Relaxed structures: TiNiSi4

One point defect at a time was put into TiNiSi4: Si vacancy (next to 4 Ni and 6 Si); Si-on-Ni antisite; Ti-on-Ni antisite. The perfect cell has 36 atoms. Its lattice was held, and the atoms relaxed.

TiNiSi4 (C2/m), relaxed in r2SCAN:
{"group": "C2/m", "cell": {"a": 6.357, "b": 3.67, "c": 15.166, "beta": 98.03}, "sites": [["Ni", "4i", 0.1311, 0, 0.3937], ["Si", "4i", 0.0585, 0.5, 0.6753], ["Si", "4i", 0.0802, 0, 0.2411], ["Si", "4i", 0.179, 0.5, 0.0369], ["Si", "4i", 0.1827, 0, 0.5477], ["Ti", "4i", 0.1189, 0.5, 0.8569]]}

TiNiSi4 (C2/m), relaxed in PBEsol:
{"group": "C2/m", "cell": {"a": 6.328, "b": 3.654, "c": 15.149, "beta": 98.0}, "sites": [["Ni", "4i", 0.1309, 0, 0.3929], ["Si", "4i", 0.0589, 0.5, 0.6767], ["Si", "4i", 0.0797, 0, 0.2395], ["Si", "4i", 0.1793, 0.5, 0.0376], ["Si", "4i", 0.1827, 0, 0.5476], ["Ti", "4i", 0.1192, 0.5, 0.8578]]}

A neutral Si vacancy (next to 4 Ni and 6 Si) in TiNiSi4 (C2/m), 36-atom cell, relaxed in r2SCAN:
35
Lattice="0 6.3574 0 5.5056 3.1787 0 -1.8352 -1.0596 -15.0169" pbc="T T T"
Si 0 0 -14.461
Si 1.835 3.179 -14.461
Si 3.67 6.357 -14.456
Ti 1.83 1.063 -12.868
Ti 0.006 4.241 -12.867
Ti 3.671 4.232 -12.868
Si -0.009 2.124 -11.367
Si 1.844 5.303 -11.367
Si 3.67 8.466 -11.367
Si -0.007 4.234 -10.115
Si 3.671 4.246 -10.114
Si 1.842 7.413 -10.114
Ni -0.002 2.12 -9.104
Ni 1.837 5.299 -9.104
Ni 3.67 8.474 -9.104
Si 0 0 -8.209
Si 1.835 3.179 -8.209
Si -0.052 2.15 -6.803
Si 1.887 5.328 -6.802
Si 3.671 8.416 -6.803
Ni 0 0.001 -5.902
Ni 1.836 3.178 -5.902
Ni 3.67 6.357 -5.887
Si 1.831 1.062 -4.932
Si 0.004 4.241 -4.933
Si 3.67 4.233 -4.932
Si 1.835 3.18 -3.636
Si 0.001 6.356 -3.636
Si 3.672 6.358 -3.631
Ti 1.831 1.061 -2.156
Ti 0.003 4.24 -2.158
Ti 3.67 4.234 -2.156
Si 0.001 2.117 -0.553
Si 3.669 2.121 -0.553
Si 1.835 5.298 -0.553

A neutral Si vacancy (next to 4 Ni and 6 Si) in TiNiSi4 (C2/m), 36-atom cell, relaxed in PBEsol:
35
Lattice="0 6.3283 0 5.4805 3.1642 0 -1.8268 -1.0547 -15.0017" pbc="T T T"
Si 0 0 -14.434
Si 1.827 3.164 -14.434
Si 3.653 6.328 -14.429
Ti 1.823 1.057 -12.864
Ti 0.005 4.222 -12.864
Ti 3.654 4.214 -12.864
Si -0.007 2.113 -11.38
Si 1.833 5.277 -11.38
Si 3.653 8.43 -11.38
Si -0.005 4.216 -10.112
Si 3.654 4.225 -10.112
Si 1.832 7.38 -10.112
Ni -0.012 2.116 -9.108
Ni 1.839 5.281 -9.107
Ni 3.653 8.424 -9.108
Si 0 0 -8.21
Si 1.827 3.164 -8.21
Si -0.066 2.149 -6.808
Si 1.894 5.312 -6.808
Si 3.655 8.36 -6.808
Ni 0.001 0 -5.896
Ni 1.828 3.165 -5.896
Ni 3.654 6.328 -5.853
Si 1.82 1.059 -4.905
Si 0.007 4.223 -4.905
Si 3.654 4.211 -4.905
Si 1.827 3.165 -3.613
Si 0.001 6.328 -3.613
Si 3.654 6.329 -3.597
Ti 1.821 1.058 -2.138
Ti 0.005 4.222 -2.14
Ti 3.653 4.212 -2.138
Si 0 2.107 -0.562
Si 3.652 2.111 -0.562
Si 1.827 5.274 -0.562

A neutral Si-on-Ni antisite in TiNiSi4 (C2/m), 36-atom cell, relaxed in r2SCAN:
36
Lattice="0 6.3574 0 5.5056 3.1787 0 -1.8352 -1.0596 -15.0169" pbc="T T T"
Si -0.006 0.001 -14.451
Si 1.833 3.173 -14.451
Si 3.673 6.359 -14.449
Ti -0.001 4.238 -12.872
Ti 3.667 4.248 -12.874
Ti 1.842 7.409 -12.874
Si 0.01 2.115 -11.443
Si 3.672 2.13 -11.443
Si 1.83 5.295 -11.435
Si 0.001 4.239 -10.194
Si 3.675 4.246 -10.196
Si 1.845 7.417 -10.196
Ni 0.026 2.112 -9.164
Ni 3.677 2.146 -9.164
Ni 1.826 5.292 -9.153
Si 3.682 6.364 -8.404
Si 0.005 0.003 -8.261
Si 1.84 3.181 -8.261
Si 0.052 2.088 -6.865
Si 3.67 2.179 -6.865
Si 1.783 5.267 -6.854
Si 3.67 6.357 -5.955
Ni -0.004 0 -5.878
Ni 1.833 3.175 -5.878
Si 1.772 1.091 -4.75
Si 3.666 4.168 -4.75
Si 0.055 4.27 -4.755
Si 3.662 6.353 -3.555
Si -0.006 -0.003 -3.53
Si 1.83 3.175 -3.53
Ti 1.811 1.068 -2.09
Ti 0.013 4.246 -2.094
Ti 3.665 4.213 -2.09
Si -0.002 2.117 -0.526
Si 3.667 2.118 -0.526
Si 1.832 5.296 -0.528

A neutral Si-on-Ni antisite in TiNiSi4 (C2/m), 36-atom cell, relaxed in PBEsol:
36
Lattice="0 6.3283 0 5.4805 3.1642 0 -1.8268 -1.0547 -15.0017" pbc="T T T"
Si -0.007 0.002 -14.425
Si 1.825 3.158 -14.425
Si 3.658 6.331 -14.423
Ti 0 4.219 -12.873
Ti 3.649 4.229 -12.874
Ti 1.833 7.374 -12.874
Si 0.01 2.106 -11.455
Si 3.655 2.12 -11.455
Si 1.822 5.271 -11.445
Si -0.001 4.218 -10.2
Si 3.658 4.228 -10.201
Si 1.837 7.383 -10.201
Ni 0.027 2.101 -9.168
Ni 3.659 2.137 -9.168
Ni 1.815 5.267 -9.156
Si 3.664 6.334 -8.386
Si 0.004 0.003 -8.256
Si 1.831 3.166 -8.256
Si 0.054 2.078 -6.858
Si 3.653 2.172 -6.858
Si 1.773 5.242 -6.848
Ni -0.003 0 -5.861
Ni 1.825 3.161 -5.861
Si 3.653 6.328 -5.93
Si 1.768 1.084 -4.736
Si 0.052 4.249 -4.74
Si 3.65 4.153 -4.736
Si -0.005 -0.002 -3.503
Si 1.822 3.161 -3.503
Si 3.646 6.324 -3.514
Ti 1.801 1.065 -2.074
Ti 0.016 4.228 -2.079
Ti 3.65 4.192 -2.074
Si -0.004 2.108 -0.537
Si 3.651 2.107 -0.537
Si 1.826 5.273 -0.54

A neutral Ti-on-Ni antisite in TiNiSi4 (C2/m), 36-atom cell, relaxed in r2SCAN:
36
Lattice="0 6.3574 0 5.5056 3.1787 0 -1.8352 -1.0596 -15.0169" pbc="T T T"
Si -0.027 0.012 -14.426
Si 1.811 3.185 -14.432
Si 3.65 6.373 -14.43
Ti 1.826 1.06 -12.866
Ti -0.025 4.229 -12.885
Ti 3.652 4.268 -12.882
Si 3.663 2.143 -11.462
Si 1.807 5.289 -11.457
Si 0.009 2.11 -11.446
Si -0.026 4.221 -10.218
Si 3.669 4.266 -10.218
Si 1.856 7.403 -10.176
Ni 0.011 2.11 -9.182
Ni 3.698 2.176 -9.226
Ni 1.799 5.244 -9.22
Si 3.665 6.361 -8.36
Si 1.835 3.103 -8.29
Si 0.064 6.392 -8.288
Si 3.84 2.252 -6.963
Si 1.802 5.078 -6.958
Si -0.032 2.133 -6.842
Ni 1.948 2.979 -5.896
Ni 0.224 6.354 -5.894
Ti 3.434 6.491 -5.926
Si 0.037 4.207 -4.838
Si 3.712 4.216 -4.838
Si 1.737 1.113 -4.49
Si -0.072 -0.036 -3.547
Si 1.827 3.254 -3.548
Si 3.671 6.354 -3.505
Ti 3.648 4.215 -2.058
Ti 0.002 4.263 -2.06
Ti 1.747 1.11 -2.006
Si -0.041 2.141 -0.498
Si 3.647 2.131 -0.507
Si 1.81 5.306 -0.511

A neutral Ti-on-Ni antisite in TiNiSi4 (C2/m), 36-atom cell, relaxed in PBEsol:
36
Lattice="0 6.3283 0 5.4805 3.1642 0 -1.8268 -1.0547 -15.0017" pbc="T T T"
Si -0.03 0.014 -14.401
Si 1.801 3.168 -14.405
Si 3.632 6.347 -14.407
Ti 1.816 1.054 -12.862
Ti -0.026 4.211 -12.881
Ti 3.633 4.251 -12.878
Si 0.008 2.101 -11.453
Si 3.646 2.134 -11.469
Si 1.798 5.264 -11.462
Si -0.026 4.2 -10.216
Si 3.654 4.247 -10.216
Si 1.848 7.369 -10.176
Ni 0.005 2.104 -9.177
Ni 3.687 2.165 -9.22
Ni 1.794 5.214 -9.215
Si 1.829 3.076 -8.286
Si 3.641 6.335 -8.339
Si 0.075 6.367 -8.286
Si 3.851 2.242 -6.944
Si 1.807 5.032 -6.94
Si -0.051 2.135 -6.817
Ni 1.948 2.937 -5.882
Ni 0.253 6.332 -5.881
Ti 3.394 6.476 -5.913
Si 0.031 4.182 -4.845
Si 3.699 4.205 -4.847
Si 1.725 1.11 -4.468
Si -0.082 -0.039 -3.524
Si 1.818 3.25 -3.524
Si 3.655 6.324 -3.491
Ti -0.001 4.245 -2.052
Ti 1.732 1.109 -1.998
Ti 3.629 4.199 -2.048
Si -0.046 2.134 -0.509
Si 3.629 2.12 -0.52
Si 1.802 5.283 -0.523
